Monoclinic Ti6V2FePt3N3 from first principles

This crystal was modelled from Ti2VPtN (P4/mmm) by replacing 33.3% of the V by Fe in an ordered pattern.

Method
We optimised the atoms and lattice with plane-wave r2SCAN in VASP, keeping the symmetry. For comparison we relaxed it with PBEsol (VASP) and the machine-learned potential MACE-MPA-0.

Computing times, on virtual CPUs of a shared Intel Xeon server
Method | k-points | One run
r2SCAN (VASP) | 7×7×5 | not given
r2SCAN (GPAW) | 7×7×5 | 41 min on 8 CPUs
PBEsol (VASP) | 7×7×5 | not given
rMS-RPBEl (VASP) | 7×7×5 | not given
HSE06 (VASP) | 4×4×3 | not given
MACE-MPA-0 | n/a | under 1 s on 1 CPU
PBEsol+DMFT (w2dynamics) | 8×8×6 | not given
One run is the wall time to compute the 15-atom cell from scratch, at fixed geometry with those k-points, plus any analysis of its bands, orbitals and charges, which differs between methods. DMFT's k-points and times are for primitive cells, which can have fewer atoms, and one run covers its bands and all the iterations of its loop.

r2SCAN tends to overstate a metal's moments. Bulk Ti6V2FePt3N3 was computed with parallel spins. At its relaxed geometry under PBEsol, one antiparallel start ends within 15 meV per magnetic atom, so the true order is left open. That test may not hold for r2SCAN, which finds much larger moments.

Structure
The crystal is monoclinic (C2/m). Its primitive cell in POSCAR format:
Ti6V2FePt3N3
1.0
3.8801 -2.9106 -2.9067
3.8801 2.9106 -2.9067
3.8582 0 5.7844
N Ti Fe V Pt
3 6 1 2 3
Direct
0.8374 0.8374 0.8369
0.1626 0.1626 0.1631
0.5 0.5 0.5
0.5 0 0
0.8224 0.3194 0.3212
0.1776 0.6806 0.6788
0 0.5 0
0.3194 0.8224 0.3212
0.6806 0.1776 0.6788
0 0 0
0.3254 0.3254 0.3453
0.6746 0.6746 0.6547
0.8297 0.8297 0.3356
0.1703 0.1703 0.6644
0.5 0.5 0

Stability
At 0 K, MACE-MPA-0 finds no imaginary vibration at the zone centre. Its r2SCAN energy of mixing from Ti2VPtN and Ti2FePtN in the P4/mmm structure is −16 meV/atom.

Properties
Property | r2SCAN | PBEsol | MACE-MPA-0
Formation energy (eV/atom) | −1.171 | −1.138 | −1.078
Spin moment per atom (μB) | 0.34 | 0.14 | n/a
Volume per atom (Å³) | 13.06 | 12.61 | 12.92
Bulk modulus (GPa) | n/a | n/a | 198

It has no band gap in r2SCAN, and the states at the Fermi level are mainly Ti d and V d. Dynamical mean-field theory (PBEsol+DMFT in w2dynamics; U = 7.2 eV and J = 0.82 eV on Fe d; U = 4.6 eV and J = 0.57 eV on Ti d; U = 5.8 eV and J = 0.64 eV on V d; a static U of 6 eV on N p) describes the paramagnet at 600 K. Such results depend on U and J, and some true Mott insulators stay metals. The paramagnet is a metal whose quasiparticles are damped, so its mass enhancement is rough. It has a mass enhancement of 1.7 and unscreened d moments of up to 1.0 μB.